Relaxed structures: Zr2Se3Te

A uniaxial stress strained Zr2Se3Te along [010]. Positive strain is tensile. Indices refer to the conventional cell of the ordered crystal (C2/m). On the hexagonal axes of the simpler crystal in which Se and Te aren't told apart, [010] is of the type <11-20>. The atoms and the rest of the lattice relaxed, so that the only stress is the imposed one.

Zr2Se3Te (C2/m), relaxed in rev-vdW-DF2 (VASP):
{"group": "C2/m", "cell": {"a": 14.316, "b": 3.798, "c": 13.191, "beta": 117.49}, "sites": [["Se", "4i", 0.1242, 0, 0.2279], ["Se", "4i", 0.1246, 0.5, 0.9785], ["Se", "4i", 0.126, 0.5, 0.4813], ["Te", "4i", 0.1051, 0, 0.7183], ["Zr", "4i", 0.245, 0, 0.1207], ["Zr", "4i", 0.2466, 0.5, 0.3757]]}

Zr2Se3Te (C2/m), +0.5% uniaxial strain along [010], relaxed in HSE06+D3 (VASP):
{"group": "C2/m", "cell": {"a": 14.595, "b": 3.854, "c": 13.21, "beta": 116.99}, "sites": [["Se", "4i", 0.1315, 0.5, 0.4827], ["Se", "4i", 0.132, 0.5, 0.9847], ["Se", "4i", 0.1327, 0, 0.2326], ["Te", "4i", 0.1091, 0, 0.7208], ["Zr", "4i", 0.2479, 0, 0.1224], ["Zr", "4i", 0.2488, 0.5, 0.3765]]}

Zr2Se3Te (C2/m), +0.5% uniaxial strain along [010], relaxed in rev-vdW-DF2 (VASP):
{"group": "C2/m", "cell": {"a": 14.313, "b": 3.817, "c": 13.179, "beta": 117.58}, "sites": [["Se", "4i", 0.1244, 0, 0.228], ["Se", "4i", 0.1248, 0.5, 0.9788], ["Se", "4i", 0.1262, 0.5, 0.4814], ["Te", "4i", 0.1053, 0, 0.7183], ["Zr", "4i", 0.2451, 0, 0.1207], ["Zr", "4i", 0.2466, 0.5, 0.3757]]}

Zr2Se3Te (C2/m), +0.5% uniaxial strain along [010], relaxed in r2SCAN+D3(BJ) (VASP):
{"group": "C2/m", "cell": {"a": 14.389, "b": 3.857, "c": 13.269, "beta": 117.66}, "sites": [["Se", "4i", 0.1284, 0.5, 0.9814], ["Se", "4i", 0.1285, 0, 0.2299], ["Se", "4i", 0.1295, 0.5, 0.4824], ["Te", "4i", 0.1076, 0, 0.7196], ["Zr", "4i", 0.2461, 0, 0.1213], ["Zr", "4i", 0.2473, 0.5, 0.3758]]}

Zr2Se3Te (C2/m), +1% uniaxial strain along [010], relaxed in HSE06+D3 (VASP):
{"group": "C2/m", "cell": {"a": 14.582, "b": 3.873, "c": 13.197, "beta": 117.05}, "sites": [["Se", "4i", 0.1316, 0.5, 0.4829], ["Se", "4i", 0.1321, 0.5, 0.9849], ["Se", "4i", 0.1328, 0, 0.2328], ["Te", "4i", 0.1092, 0, 0.7209], ["Zr", "4i", 0.2479, 0, 0.1224], ["Zr", "4i", 0.2488, 0.5, 0.3765]]}

Zr2Se3Te (C2/m), +1% uniaxial strain along [010], relaxed in rev-vdW-DF2 (VASP):
{"group": "C2/m", "cell": {"a": 14.311, "b": 3.836, "c": 13.167, "beta": 117.67}, "sites": [["Se", "4i", 0.1246, 0, 0.2281], ["Se", "4i", 0.125, 0.5, 0.9791], ["Se", "4i", 0.1264, 0.5, 0.4815], ["Te", "4i", 0.1054, 0, 0.7183], ["Zr", "4i", 0.2451, 0, 0.1208], ["Zr", "4i", 0.2467, 0.5, 0.3757]]}

Zr2Se3Te (C2/m), +1% uniaxial strain along [010], relaxed in r2SCAN+D3(BJ) (VASP):
{"group": "C2/m", "cell": {"a": 14.386, "b": 3.876, "c": 13.255, "beta": 117.74}, "sites": [["Se", "4i", 0.1286, 0.5, 0.9816], ["Se", "4i", 0.1286, 0, 0.23], ["Se", "4i", 0.1297, 0.5, 0.4825], ["Te", "4i", 0.1077, 0, 0.7196], ["Zr", "4i", 0.2461, 0, 0.1212], ["Zr", "4i", 0.2473, 0.5, 0.3757]]}

Zr2Se3Te (C2/m), +1.5% uniaxial strain along [010], relaxed in HSE06+D3 (VASP):
{"group": "C2/m", "cell": {"a": 14.585, "b": 3.893, "c": 13.184, "beta": 117.14}, "sites": [["Se", "4i", 0.1318, 0.5, 0.4829], ["Se", "4i", 0.1323, 0.5, 0.9851], ["Se", "4i", 0.133, 0, 0.2328], ["Te", "4i", 0.1093, 0, 0.7208], ["Zr", "4i", 0.2479, 0, 0.1223], ["Zr", "4i", 0.2487, 0.5, 0.3765]]}

Zr2Se3Te (C2/m), +1.5% uniaxial strain along [010], relaxed in rev-vdW-DF2 (VASP):
{"group": "C2/m", "cell": {"a": 14.303, "b": 3.855, "c": 13.155, "beta": 117.77}, "sites": [["Se", "4i", 0.1247, 0, 0.2282], ["Se", "4i", 0.1252, 0.5, 0.9793], ["Se", "4i", 0.1265, 0.5, 0.4816], ["Te", "4i", 0.1054, 0, 0.7183], ["Zr", "4i", 0.2451, 0, 0.1208], ["Zr", "4i", 0.2467, 0.5, 0.3757]]}

Zr2Se3Te (C2/m), +1.5% uniaxial strain along [010], relaxed in r2SCAN+D3(BJ) (VASP):
{"group": "C2/m", "cell": {"a": 14.384, "b": 3.896, "c": 13.242, "beta": 117.83}, "sites": [["Se", "4i", 0.1288, 0, 0.23], ["Se", "4i", 0.1288, 0.5, 0.9818], ["Se", "4i", 0.1298, 0.5, 0.4826], ["Te", "4i", 0.1078, 0, 0.7196], ["Zr", "4i", 0.2461, 0, 0.1212], ["Zr", "4i", 0.2472, 0.5, 0.3757]]}

Zr2Se3Te (C2/m), +1.5% uniaxial strain along [010], other dimensions held, relaxed in HSE06+D3 (VASP):
{"group": "C2/m", "cell": {"a": 14.602, "b": 3.893, "c": 13.222, "beta": 116.94}, "sites": [["Se", "4i", 0.1322, 0.5, 0.4835], ["Se", "4i", 0.1329, 0.5, 0.9857], ["Se", "4i", 0.1337, 0, 0.2335], ["Te", "4i", 0.1097, 0, 0.7215], ["Zr", "4i", 0.248, 0, 0.1224], ["Zr", "4i", 0.2489, 0.5, 0.3766]]}

Zr2Se3Te (C2/m), +1.5% uniaxial strain along [010], other dimensions held, relaxed in rev-vdW-DF2 (VASP):
{"group": "C2/m", "cell": {"a": 14.316, "b": 3.855, "c": 13.191, "beta": 117.49}, "sites": [["Se", "4i", 0.1256, 0, 0.2292], ["Se", "4i", 0.1259, 0.5, 0.9803], ["Se", "4i", 0.1269, 0.5, 0.4821], ["Te", "4i", 0.1057, 0, 0.719], ["Zr", "4i", 0.2454, 0, 0.1209], ["Zr", "4i", 0.2469, 0.5, 0.3759]]}

Zr2Se3Te (C2/m), +1.5% uniaxial strain along [010], other dimensions held, relaxed in r2SCAN+D3(BJ) (VASP):
{"group": "C2/m", "cell": {"a": 14.391, "b": 3.896, "c": 13.282, "beta": 117.58}, "sites": [["Se", "4i", 0.1293, 0.5, 0.9827], ["Se", "4i", 0.1296, 0, 0.231], ["Se", "4i", 0.1302, 0.5, 0.4831], ["Te", "4i", 0.1081, 0, 0.7203], ["Zr", "4i", 0.2463, 0, 0.1213], ["Zr", "4i", 0.2475, 0.5, 0.3759]]}
